Relaxed structures: Ca2ZrO4

In Ca2ZrO4, every Zr atom was replaced by Sn, Hf or Pb. Each began in the structure of Ca2ZrO4, and the atoms and the lattice relaxed within its symmetry.

Ca2SnO4 (I4/mmm), unstable to distortion according to a learned potential, relaxed in HSE06 (VASP):
{"group": "I4/mmm", "cell": {"a": 4.007, "c": 11.966}, "sites": [["Ca", "4e", 0, 0, 0.3526], ["O", "4c", 0, 0.5, 0], ["O", "4e", 0, 0, 0.1702], ["Sn", "2a", 0, 0, 0]]}

Ca2SnO4 (I4/mmm), unstable to distortion according to a learned potential, relaxed in PBEsol (Quantum ESPRESSO):
{"group": "I4/mmm", "cell": {"a": 4.014, "c": 11.878}, "sites": [["Ca", "4e", 0, 0, 0.3531], ["O", "4c", 0, 0.5, 0], ["O", "4e", 0, 0, 0.1718], ["Sn", "2a", 0, 0, 0]]}

Ca2HfO4 (I4/mmm), unstable to distortion according to a learned potential, relaxed in PBEsol (Quantum ESPRESSO):
{"group": "I4/mmm", "cell": {"a": 4.047, "c": 11.978}, "sites": [["Ca", "4e", 0, 0, 0.3523], ["Hf", "2a", 0, 0, 0], ["O", "4c", 0, 0.5, 0], ["O", "4e", 0, 0, 0.1726]]}

Ca2HfO4 (I4/mmm), unstable to distortion according to a learned potential, relaxed in r2SCAN (VASP):
{"group": "I4/mmm", "cell": {"a": 4.038, "c": 12.084}, "sites": [["Ca", "4e", 0, 0, 0.3522], ["Hf", "2a", 0, 0, 0], ["O", "4c", 0, 0.5, 0], ["O", "4e", 0, 0, 0.171]]}

Ca2PbO4 (I4/mmm), unstable to distortion according to a learned potential, relaxed in PBEsol (Quantum ESPRESSO):
{"group": "I4/mmm", "cell": {"a": 4.203, "c": 11.884}, "sites": [["Ca", "4e", 0, 0, 0.3556], ["O", "4c", 0, 0.5, 0], ["O", "4e", 0, 0, 0.1775], ["Pb", "2a", 0, 0, 0]]}

Ca2PbO4 (I4/mmm), unstable to distortion according to a learned potential, relaxed in r2SCAN (VASP):
{"group": "I4/mmm", "cell": {"a": 4.206, "c": 12.008}, "sites": [["Ca", "4e", 0, 0, 0.3555], ["O", "4c", 0, 0.5, 0], ["O", "4e", 0, 0, 0.1763], ["Pb", "2a", 0, 0, 0]]}

Ca2PbO4 (I4/mmm), held on the lattice of Ca2ZrO4, relaxed in HSE06 (VASP):
{"group": "I4/mmm", "cell": {"a": 4.082, "c": 12.073}, "sites": [["Ca", "4e", 0, 0, 0.3529], ["O", "4c", 0, 0.5, 0], ["O", "4e", 0, 0, 0.1754], ["Pb", "2a", 0, 0, 0]]}

Ca2PbO4 (I4/mmm), held on the lattice of Ca2ZrO4, relaxed in PBEsol (Quantum ESPRESSO):
{"group": "I4/mmm", "cell": {"a": 4.074, "c": 11.976}, "sites": [["Ca", "4e", 0, 0, 0.3536], ["O", "4c", 0, 0.5, 0], ["O", "4e", 0, 0, 0.1772], ["Pb", "2a", 0, 0, 0]]}

Ca2PbO4 (I4/mmm), held on the lattice of Ca2ZrO4, relaxed in r2SCAN (VASP):
{"group": "I4/mmm", "cell": {"a": 4.086, "c": 12.102}, "sites": [["Ca", "4e", 0, 0, 0.3535], ["O", "4c", 0, 0.5, 0], ["O", "4e", 0, 0, 0.1761], ["Pb", "2a", 0, 0, 0]]}
